Relaxed structures: TiSi4C5

One point defect at a time was put into TiSi4C5: C vacancy (site 3 of 5); Ti-on-Si antisite (site 2 of 4); Si-on-Ti antisite. The perfect cell has 40 atoms. Its lattice was held, and the atoms relaxed.

A neutral C vacancy (site 3 of 5) in TiSi4C5 (R3m), 40-atom cell, spin-polarized, relaxed in PBEsol (VASP):
{"group": "R3m", "cell": {"a": 6.226, "c": 38.72}, "sites": [["C", "3a", 0, 0, 0.138], ["C", "3a", 0, 0, 0.6008], ["C", "3a", 0, 0, 0.8679], ["C", "3a", 0, 0, 0.9985], ["C", "9b", 0, 0.5, 0.6002], ["C", "9b", 0.0031, 0.5015, 0.9992], ["C", "9b", 0.0122, 0.5061, 0.1366], ["C", "9b", 0.1671, 0.3342, 0.2021], ["C", "9b", 0.1688, 0.3375, 0.7298], ["Si", "3a", 0, 0, 0.0475], ["Si", "3a", 0, 0, 0.1862], ["Si", "3a", 0, 0, 0.65], ["Si", "3a", 0, 0, 0.9171], ["Si", "9b", 0.0009, 0.5004, 0.6492], ["Si", "9b", 0.002, 0.501, 0.1852], ["Si", "9b", 0.1669, 0.3339, 0.2509], ["Si", "9b", 0.1693, 0.3386, 0.3816], ["Ti", "3a", 0, 0, 0.4437], ["Ti", "9b", 0.1669, 0.3337, 0.7833]]}

A neutral Ti-on-Si antisite (site 2 of 4) in TiSi4C5 (R3m), 40-atom cell, relaxed in PBEsol (VASP):
{"group": "R3m", "cell": {"a": 6.226, "c": 38.72}, "sites": [["C", "3a", 0, 0, 0.0973], ["C", "3a", 0, 0, 0.3687], ["C", "3a", 0, 0, 0.4983], ["C", "3a", 0, 0, 0.6369], ["C", "3a", 0, 0, 0.8975], ["C", "9b", 0.0016, 0.5008, 0.3681], ["C", "9b", 0.0148, 0.5074, 0.4995], ["C", "9b", 0.1668, 0.3337, 0.2295], ["C", "9b", 0.1669, 0.3339, 0.4333], ["C", "9b", 0.1675, 0.335, 0.9707], ["Si", "3a", 0, 0, 0.4176], ["Si", "3a", 0, 0, 0.5476], ["Si", "3a", 0, 0, 0.6853], ["Si", "9b", 0.0011, 0.5006, 0.5483], ["Si", "9b", 0.0017, 0.5008, 0.417], ["Si", "9b", 0.1668, 0.3336, 0.4824], ["Si", "9b", 0.1668, 0.3337, 0.0191], ["Ti", "3a", 0, 0, 0.1491], ["Ti", "3a", 0, 0, 0.95], ["Ti", "9b", 0.0004, 0.5002, 0.9493]]}

A neutral Si-on-Ti antisite in TiSi4C5 (R3m), 40-atom cell, relaxed in PBEsol (VASP):
{"group": "R3m", "cell": {"a": 6.226, "c": 38.72}, "sites": [["C", "3a", 0, 0, 0.1376], ["C", "3a", 0, 0, 0.3995], ["C", "3a", 0, 0, 0.6005], ["C", "3a", 0, 0, 0.8673], ["C", "3a", 0, 0, 0.9984], ["C", "9b", 0.0002, 0.5001, 0.5999], ["C", "9b", 0.0021, 0.5011, 0.999], ["C", "9b", 0.0123, 0.5062, 0.136], ["C", "9b", 0.167, 0.3341, 0.7297], ["C", "9b", 0.1672, 0.3344, 0.2017], ["Si", "3a", 0, 0, 0.0476], ["Si", "3a", 0, 0, 0.186], ["Si", "3a", 0, 0, 0.4499], ["Si", "3a", 0, 0, 0.6499], ["Si", "3a", 0, 0, 0.9169], ["Si", "9b", 0.0001, 0.5001, 0.6492], ["Si", "9b", 0.0012, 0.5006, 0.0484], ["Si", "9b", 0.0017, 0.5008, 0.1849], ["Si", "9b", 0.1671, 0.3342, 0.2508], ["Ti", "9b", 0.1675, 0.335, 0.7826]]}
